Relaxed structures: Nb2Pd4InGa

Shear strain was applied to Nb2Pd4InGa between [001] and [100]. The strain is the decrease of the right angle between them, in hundredths of a radian. Indices refer to the conventional cell of the ordered crystal (Pmmm). On the tetragonal axes of the simpler crystal in which Ga and In aren't told apart, [001] is of the type <001> and [100] is of the type <100>. Only the atoms relaxed in the strained cells.

Nb2Pd4InGa (Pmmm), relaxed in PBEsol (VASP):
{"group": "Pmmm", "cell": {"a": 2.879, "b": 5.799, "c": 7.53}, "sites": [["Ga", "1c", 0, 0, 0.5], ["In", "1g", 0, 0.5, 0.5], ["Nb", "1a", 0, 0, 0], ["Nb", "1e", 0, 0.5, 0], ["Pd", "4v", 0.5, 0.2419, 0.2578]]}

Nb2Pd4InGa (Pmmm), relaxed in GAM (VASP):
{"group": "Pmmm", "cell": {"a": 2.95, "b": 5.923, "c": 7.627}, "sites": [["Ga", "1c", 0, 0, 0.5], ["In", "1g", 0, 0.5, 0.5], ["Nb", "1a", 0, 0, 0], ["Nb", "1e", 0, 0.5, 0], ["Pd", "4v", 0.5, 0.2422, 0.26]]}

Nb2Pd4InGa (Pmmm), relaxed in HSE06 (our DFT code):
{"group": "Pmmm", "cell": {"a": 2.904, "b": 5.893, "c": 7.46}, "sites": [["Ga", "1c", 0, 0, 0.5], ["In", "1g", 0, 0.5, 0.5], ["Nb", "1a", 0, 0, 0], ["Nb", "1e", 0, 0.5, 0], ["Pd", "4v", 0.5, 0.2406, 0.2619]]}

Nb2Pd4InGa (Pmmm), +2.25% shear strain between [001] and [100], relaxed in r2SCAN (our DFT code):
{"group": "P2/m", "cell": {"a": 2.902, "b": 5.852, "c": 7.55, "beta": 91.29}, "sites": [["Ga", "1c", 0, 0, 0.5], ["In", "1f", 0, 0.5, 0.5], ["Nb", "1a", 0, 0, 0], ["Nb", "1b", 0, 0.5, 0], ["Pd", "4o", 0.4961, 0.2413, 0.7398]]}

Nb2Pd4InGa (Pmmm), +2.25% shear strain between [001] and [100], relaxed in PBEsol (VASP):
{"group": "P2/m", "cell": {"a": 2.879, "b": 5.801, "c": 7.53, "beta": 91.29}, "sites": [["Ga", "1c", 0, 0, 0.5], ["In", "1f", 0, 0.5, 0.5], ["Nb", "1a", 0, 0, 0], ["Nb", "1b", 0, 0.5, 0], ["Pd", "4o", 0.4951, 0.2419, 0.7423]]}

Nb2Pd4InGa (Pmmm), +2.25% shear strain between [001] and [100], relaxed in GAM (VASP):
{"group": "P2/m", "cell": {"a": 2.95, "b": 5.923, "c": 7.628, "beta": 91.29}, "sites": [["Ga", "1c", 0, 0, 0.5], ["In", "1f", 0, 0.5, 0.5], ["Nb", "1a", 0, 0, 0], ["Nb", "1b", 0, 0.5, 0], ["Pd", "4o", 0.4984, 0.2422, 0.74]]}

Nb2Pd4InGa (Pmmm), +2.25% shear strain between [001] and [100], relaxed in HSE06 (our DFT code):
{"group": "P2/m", "cell": {"a": 2.904, "b": 5.892, "c": 7.462, "beta": 91.29}, "sites": [["Ga", "1c", 0, 0, 0.5], ["In", "1f", 0, 0.5, 0.5], ["Nb", "1a", 0, 0, 0], ["Nb", "1b", 0, 0.5, 0], ["Pd", "4o", 0.497, 0.2406, 0.7382]]}

Nb2Pd4InGa (Pmmm), +4.5% shear strain between [001] and [100], relaxed in r2SCAN (our DFT code):
{"group": "P2/m", "cell": {"a": 2.902, "b": 5.852, "c": 7.551, "beta": 92.58}, "sites": [["Ga", "1c", 0, 0, 0.5], ["In", "1f", 0, 0.5, 0.5], ["Nb", "1a", 0, 0, 0], ["Nb", "1b", 0, 0.5, 0], ["Pd", "4o", 0.4918, 0.2412, 0.7402]]}

Nb2Pd4InGa (Pmmm), +4.5% shear strain between [001] and [100], relaxed in PBEsol (VASP):
{"group": "P2/m", "cell": {"a": 2.879, "b": 5.801, "c": 7.531, "beta": 92.58}, "sites": [["Ga", "1c", 0, 0, 0.5], ["In", "1f", 0, 0.5, 0.5], ["Nb", "1a", 0, 0, 0], ["Nb", "1b", 0, 0.5, 0], ["Pd", "4o", 0.4898, 0.2418, 0.7427]]}

Nb2Pd4InGa (Pmmm), +4.5% shear strain between [001] and [100], relaxed in GAM (VASP):
{"group": "P2/m", "cell": {"a": 2.951, "b": 5.923, "c": 7.629, "beta": 92.58}, "sites": [["Ga", "1c", 0, 0, 0.5], ["In", "1f", 0, 0.5, 0.5], ["Nb", "1a", 0, 0, 0], ["Nb", "1b", 0, 0.5, 0], ["Pd", "4o", 0.4968, 0.2421, 0.7401]]}

Nb2Pd4InGa (Pmmm), +4.5% shear strain between [001] and [100], relaxed in HSE06 (our DFT code):
{"group": "P2/m", "cell": {"a": 2.904, "b": 5.892, "c": 7.463, "beta": 92.58}, "sites": [["Ga", "1c", 0, 0, 0.5], ["In", "1f", 0, 0.5, 0.5], ["Nb", "1a", 0, 0, 0], ["Nb", "1b", 0, 0.5, 0], ["Pd", "4o", 0.4939, 0.2406, 0.7385]]}

Nb2Pd4InGa (Pmmm), +6.75% shear strain between [001] and [100], relaxed in r2SCAN (our DFT code):
{"group": "P2/m", "cell": {"a": 2.903, "b": 5.852, "c": 7.553, "beta": 93.87}, "sites": [["Ga", "1c", 0, 0, 0.5], ["In", "1f", 0, 0.5, 0.5], ["Nb", "1a", 0, 0, 0], ["Nb", "1b", 0, 0.5, 0], ["Pd", "4o", 0.4871, 0.2411, 0.7407]]}

Nb2Pd4InGa (Pmmm), +6.75% shear strain between [001] and [100], relaxed in PBEsol (VASP):
{"group": "P2/m", "cell": {"a": 2.88, "b": 5.801, "c": 7.533, "beta": 93.87}, "sites": [["Ga", "1c", 0, 0, 0.5], ["In", "1f", 0, 0.5, 0.5], ["Nb", "1a", 0, 0, 0], ["Nb", "1b", 0, 0.5, 0], ["Pd", "4o", 0.4838, 0.2417, 0.7434]]}

Nb2Pd4InGa (Pmmm), +6.75% shear strain between [001] and [100], relaxed in GAM (VASP):
{"group": "P2/m", "cell": {"a": 2.952, "b": 5.923, "c": 7.631, "beta": 93.87}, "sites": [["Ga", "1c", 0, 0, 0.5], ["In", "1f", 0, 0.5, 0.5], ["Nb", "1a", 0, 0, 0], ["Nb", "1b", 0, 0.5, 0], ["Pd", "4o", 0.4952, 0.242, 0.7402]]}

Nb2Pd4InGa (Pmmm), +6.75% shear strain between [001] and [100], relaxed in HSE06 (our DFT code):
{"group": "P2/m", "cell": {"a": 2.905, "b": 5.892, "c": 7.466, "beta": 93.87}, "sites": [["Ga", "1c", 0, 0, 0.5], ["In", "1f", 0, 0.5, 0.5], ["Nb", "1a", 0, 0, 0], ["Nb", "1b", 0, 0.5, 0], ["Pd", "4o", 0.4908, 0.2405, 0.7389]]}
